Relaxed structures: Hf2CN

A uniaxial stress strained Hf2CN along [100]. Positive strain is tensile. Indices refer to the conventional cell of the ordered crystal (C2/m). On the cubic axes of the simpler crystal in which C and N aren't told apart, [100] is of the type <332>. The atoms and the rest of the lattice relaxed, so that the only stress is the imposed one.

Hf2CN (C2/m), relaxed in PBEsol (Quantum ESPRESSO):
{"group": "C2/m", "cell": {"a": 10.679, "b": 3.222, "c": 9.136, "beta": 115.39}, "sites": [["C", "2a", 0, 0, 0], ["C", "4i", 0.1635, 0.5, 0.8285], ["Hf", "4i", 0.0002, 0, 0.2459], ["Hf", "4i", 0.1649, 0.5, 0.5861], ["Hf", "4i", 0.167, 0.5, 0.0818], ["N", "2c", 0, 0, 0.5], ["N", "4i", 0.1701, 0.5, 0.3394]]}

Hf2CN (C2/m), -1% uniaxial strain along [100], relaxed in PBEsol (Quantum ESPRESSO):
{"group": "C2/m", "cell": {"a": 10.572, "b": 3.23, "c": 9.132, "beta": 115.09}, "sites": [["C", "2a", 0, 0, 0], ["C", "4i", 0.1635, 0.5, 0.8285], ["Hf", "4i", 0.0004, 0, 0.2459], ["Hf", "4i", 0.165, 0.5, 0.5862], ["Hf", "4i", 0.167, 0.5, 0.0817], ["N", "2c", 0, 0, 0.5], ["N", "4i", 0.1702, 0.5, 0.3396]]}

Hf2CN (C2/m), -2% uniaxial strain along [100], relaxed in PBEsol (Quantum ESPRESSO):
{"group": "C2/m", "cell": {"a": 10.465, "b": 3.239, "c": 9.128, "beta": 114.77}, "sites": [["C", "2a", 0, 0, 0], ["C", "4i", 0.1635, 0.5, 0.8284], ["Hf", "4i", 0.0006, 0, 0.2458], ["Hf", "4i", 0.1651, 0.5, 0.5863], ["Hf", "4i", 0.167, 0.5, 0.0817], ["N", "2c", 0, 0, 0.5], ["N", "4i", 0.1702, 0.5, 0.3397]]}

Hf2CN (C2/m), -3% uniaxial strain along [100], relaxed in PBEsol (Quantum ESPRESSO):
{"group": "C2/m", "cell": {"a": 10.358, "b": 3.248, "c": 9.125, "beta": 114.43}, "sites": [["C", "2a", 0, 0, 0], ["C", "4i", 0.1635, 0.5, 0.8283], ["Hf", "4i", 0.0007, 0, 0.2458], ["Hf", "4i", 0.1652, 0.5, 0.5864], ["Hf", "4i", 0.1671, 0.5, 0.0816], ["N", "2c", 0, 0, 0.5], ["N", "4i", 0.1703, 0.5, 0.3398]]}

Hf2CN (C2/m), -3% uniaxial strain along [100], other dimensions held, relaxed in PBEsol (Quantum ESPRESSO):
{"group": "C2/m", "cell": {"a": 10.358, "b": 3.222, "c": 9.086, "beta": 114.72}, "sites": [["C", "2a", 0, 0, 0], ["C", "4i", 0.1635, 0.5, 0.8284], ["Hf", "4i", 0.0009, 0, 0.2461], ["Hf", "4i", 0.1651, 0.5, 0.5863], ["Hf", "4i", 0.1671, 0.5, 0.0817], ["N", "2c", 0, 0, 0.5], ["N", "4i", 0.1702, 0.5, 0.3397]]}
